ZrCr2Pd9 (P4/mmm)

ZrCr2Pd9 was derived from ZrMn2Pd9 (P4/mmm) by replacing Mn by Cr.

Method
We optimised the atoms and lattice with plane-wave PBEsol in VASP, keeping the symmetry. We then ran r2SCAN (Quantum ESPRESSO) and TASK (VASP) on the result. For comparison we relaxed it with the machine-learned potential PET-OMat-S.

Computing times, on virtual CPUs of a shared Intel Xeon server
Method | k-points | One run
PBEsol (VASP) | 8×8×3 | not given
r2SCAN (Quantum ESPRESSO) | 8×8×3 | 23 min on 16 CPUs
TASK (VASP) | 8×8×3 | not given
PET-OMat-S | n/a | under 1 s on 1 CPU
PBEsol+DMFT (w2dynamics) | 10×10×4 | not given
One run is the wall time to compute the 12-atom cell from scratch, at fixed geometry with those k-points, plus any analysis of its bands, orbitals and charges, which differs between methods. DMFT's k-points and times are for primitive cells, which can have fewer atoms, and one run covers its bands and all the iterations of its loop.

TASK is a meta-GGA for band gaps, whose exchange depends strongly on the kinetic energy density, with LDA correlation. The density of states is a broadened average over interpolated bands, and can be 20% or more from the value at the Fermi level itself. The spins were started parallel, and another order may lie lower.

Properties
Property | Method and value
Formation energy (eV/atom) | PBEsol gives −0.318, PET-OMat-S gives −0.339
Spin moment per atom (μB) | PBEsol gives 0.47, r2SCAN gives 0.54, TASK gives 0.58
Volume per atom (Å³) | PBEsol gives 14.68, PET-OMat-S gives 15.37
Bulk modulus (GPa) | PET-OMat-S gives 142
Density of states within 0.4 eV of E_F (states/eV per atom) | PBEsol gives 0.93, r2SCAN gives 0.88, TASK gives 0.84

It has no band gap in PBEsol, and the states at the Fermi level are mainly Pd d and Cr d. Dynamical mean-field theory (PBEsol+DMFT in w2dynamics; U = 4.5 eV and J = 0.7 eV on Cr d; U = 5.1 eV and J = 0.7 eV on Pd d) describes the paramagnet at 600 K. Such results depend on U and J. The paramagnet is a metal whose carriers scatter off the localised d electrons of Cr, so no mass enhancement is given. It has unscreened d moments of up to 4.1 μB.

Stability
At 0 K, PET-OMat-S finds no imaginary vibration in a supercell of 48 atoms.

Structure
The crystal is tetragonal (P4/mmm). Its primitive cell in extended XYZ format, in Å:
12
Lattice="3.8887 0 0 0 0 -3.8887 0 11.6467 0" pbc="T T T"
Cr 0 3.976 0
Cr 0 7.67 0
Zr 0 0 0
Pd 1.944 0 -1.944
Pd 0 5.823 -1.944
Pd 1.944 5.823 0
Pd 1.944 3.912 -1.944
Pd 1.944 7.734 -1.944
Pd 0 2.005 -1.944
Pd 0 9.641 -1.944
Pd 1.944 2.005 0
Pd 1.944 9.641 0